Relaxed structures: Cu2MnSn

Biaxial strain was applied to Cu2MnSn in the (100) plane. Positive strain is tensile. Indices refer to the conventional cell of the ordered crystal (Cmcm). On the hexagonal axes of the simpler crystal in which Mn and Cu aren't told apart, (100) is of the type {11-20}. The atoms and the rest of the lattice relaxed, so that the only stress is the imposed one.

Cu2MnSn (Cmcm), spin-polarized, relaxed in r2SCAN (VASP):
{"group": "Cmcm", "cell": {"a": 5.692, "b": 9.677, "c": 4.361}, "sites": [["Cu", "8g", 0.2341, 0.082, 0.25], ["Mn", "4c", 0, 0.1537, 0.75], ["Sn", "4c", 0, 0.3403, 0.25]]}

Cu2MnSn (Cmcm), -0.75% biaxial strain in the (100) plane, spin-polarized, relaxed in r2SCAN (VASP):
{"group": "Cmcm", "cell": {"a": 5.731, "b": 9.604, "c": 4.328}, "sites": [["Cu", "8g", 0.2339, 0.0824, 0.25], ["Mn", "4c", 0, 0.1531, 0.75], ["Sn", "4c", 0, 0.3407, 0.25]]}

Cu2MnSn (Cmcm), -0.75% biaxial strain in the (100) plane, spin-polarized, relaxed in PBEsol (GPAW):
{"group": "Cmcm", "cell": {"a": 5.531, "b": 9.543, "c": 4.278}, "sites": [["Cu", "8g", 0.2319, 0.0792, 0.25], ["Mn", "4c", 0, 0.1608, 0.75], ["Sn", "4c", 0, 0.3379, 0.25]]}

Cu2MnSn (Cmcm), -1.5% biaxial strain in the (100) plane, spin-polarized, relaxed in r2SCAN (VASP):
{"group": "Cmcm", "cell": {"a": 5.775, "b": 9.532, "c": 4.296}, "sites": [["Cu", "8g", 0.2337, 0.0827, 0.25], ["Mn", "4c", 0, 0.1528, 0.75], ["Sn", "4c", 0, 0.3412, 0.25]]}

Cu2MnSn (Cmcm), -1.5% biaxial strain in the (100) plane, spin-polarized, relaxed in PBEsol (GPAW):
{"group": "Cmcm", "cell": {"a": 5.585, "b": 9.471, "c": 4.246}, "sites": [["Cu", "8g", 0.2311, 0.0799, 0.25], ["Mn", "4c", 0, 0.16, 0.75], ["Sn", "4c", 0, 0.3388, 0.25]]}

Cu2MnSn (Cmcm), -2.25% biaxial strain in the (100) plane, spin-polarized, relaxed in r2SCAN (VASP) (doubtful):
{"group": "Cmcm", "cell": {"a": 5.826, "b": 9.459, "c": 4.263}, "sites": [["Cu", "8g", 0.234, 0.0833, 0.25], ["Mn", "4c", 0, 0.1517, 0.75], ["Sn", "4c", 0, 0.3416, 0.25]]}

Cu2MnSn (Cmcm), -2.25% biaxial strain in the (100) plane, spin-polarized, relaxed in PBEsol (GPAW):
{"group": "Cmcm", "cell": {"a": 5.649, "b": 9.399, "c": 4.214}, "sites": [["Cu", "8g", 0.2305, 0.0808, 0.25], ["Mn", "4c", 0, 0.1587, 0.75], ["Sn", "4c", 0, 0.3397, 0.25]]}

Cu2MnSn (Cmcm), -2.25% biaxial strain in the (100) plane, other dimensions held, spin-polarized, relaxed in r2SCAN (VASP):
{"group": "Cmcm", "cell": {"a": 5.692, "b": 9.459, "c": 4.263}, "sites": [["Cu", "8g", 0.2346, 0.0828, 0.25], ["Mn", "4c", 0, 0.1535, 0.75], ["Sn", "4c", 0, 0.3408, 0.25]]}

Cu2MnSn (Cmcm), -2.25% biaxial strain in the (100) plane, other dimensions held, spin-polarized, relaxed in PBEsol (GPAW):
{"group": "Cmcm", "cell": {"a": 5.489, "b": 9.399, "c": 4.214}, "sites": [["Cu", "8g", 0.2324, 0.0796, 0.25], ["Mn", "4c", 0, 0.1612, 0.75], ["Sn", "4c", 0, 0.3382, 0.25]]}
